Relaxed structures: GeF2

Biaxial strain was applied to GeF2 in the (010) plane. Positive strain is tensile. The atoms and the rest of the lattice relaxed, so that the only stress is the imposed one.

GeF2 (Pnma), unstable to distortion according to a learned potential, relaxed in LDA (CP2K):
{"group": "Pnma", "cell": {"a": 7.969, "b": 5.154, "c": 4.136}, "sites": [["F", "4a", 0, 0, 0], ["F", "4c", 0.2104, 0.75, 0.4814], ["Ge", "4c", 0.118, 0.25, 0.2754]]}

GeF2 (Pnma), -1.5% biaxial strain in the (010) plane, relaxed in PBE+D3(BJ) (VASP):
{"group": "Pnma", "cell": {"a": 8.297, "b": 5.383, "c": 4.295}, "sites": [["F", "4a", 0, 0, 0], ["F", "4c", 0.2153, 0.75, 0.4798], ["Ge", "4c", 0.1153, 0.25, 0.2629]]}

GeF2 (Pnma), -1.5% biaxial strain in the (010) plane, relaxed in LDA (CP2K):
{"group": "Pnma", "cell": {"a": 7.849, "b": 5.189, "c": 4.074}, "sites": [["F", "4a", 0, 0, 0], ["F", "4c", 0.2072, 0.75, 0.4813], ["Ge", "4c", 0.1183, 0.25, 0.2806]]}

GeF2 (Pnma), +1.5% biaxial strain in the (010) plane, relaxed in PBE+D3(BJ) (VASP):
{"group": "Pnma", "cell": {"a": 8.55, "b": 5.322, "c": 4.426}, "sites": [["F", "4a", 0, 0, 0], ["F", "4c", 0.2211, 0.75, 0.4802], ["Ge", "4c", 0.1147, 0.25, 0.2533]]}

GeF2 (Pnma), +1.5% biaxial strain in the (010) plane, relaxed in LDA (CP2K):
{"group": "Pnma", "cell": {"a": 8.088, "b": 5.119, "c": 4.198}, "sites": [["F", "4a", 0, 0, 0], ["F", "4c", 0.2129, 0.75, 0.4858], ["Ge", "4c", 0.1169, 0.25, 0.2717]]}

GeF2 (Pnma), +3% biaxial strain in the (010) plane, relaxed in PBE+D3(BJ) (VASP):
{"group": "Pnma", "cell": {"a": 8.676, "b": 5.298, "c": 4.491}, "sites": [["F", "4a", 0, 0, 0], ["F", "4c", 0.2241, 0.75, 0.4786], ["Ge", "4c", 0.1147, 0.25, 0.248]]}

GeF2 (Pnma), +3% biaxial strain in the (010) plane, relaxed in LDA (CP2K):
{"group": "Pnma", "cell": {"a": 8.208, "b": 5.096, "c": 4.261}, "sites": [["F", "4a", 0, 0, 0], ["F", "4c", 0.216, 0.75, 0.487], ["Ge", "4c", 0.1162, 0.25, 0.2672]]}

GeF2 (Pnma), +3% biaxial strain in the (010) plane, other dimensions held, relaxed in PBE+D3(BJ) (VASP):
{"group": "Pnma", "cell": {"a": 8.676, "b": 5.349, "c": 4.491}, "sites": [["F", "4a", 0, 0, 0], ["F", "4c", 0.2247, 0.75, 0.4783], ["Ge", "4c", 0.1141, 0.25, 0.2467]]}

GeF2 (Pnma), +3% biaxial strain in the (010) plane, other dimensions held, relaxed in LDA (CP2K):
{"group": "Pnma", "cell": {"a": 8.208, "b": 5.154, "c": 4.261}, "sites": [["F", "4a", 0, 0, 0], ["F", "4c", 0.2166, 0.75, 0.4875], ["Ge", "4c", 0.1154, 0.25, 0.2658]]}
